Relaxed structures: LiHV2O6

In LiHV2O6, every Li atom was replaced by Na, Cu or Ag. Each began in the structure of LiHV2O6, and the atoms and the lattice relaxed within its symmetry.

LiHV2O6 (R3), unstable to distortion according to a learned potential, relaxed in PBEsol (Quantum ESPRESSO):
{"group": "R3", "cell": {"a": 4.725, "c": 14.471}, "sites": [["H", "3a", 0, 0, 0.4192], ["Li", "3a", 0, 0, 0.6403], ["O", "9b", 0.0147, 0.3467, 0.0868], ["O", "9b", 0.0317, 0.6883, 0.8978], ["V", "3a", 0, 0, 0.1359], ["V", "3a", 0, 0, 0.8507]]}
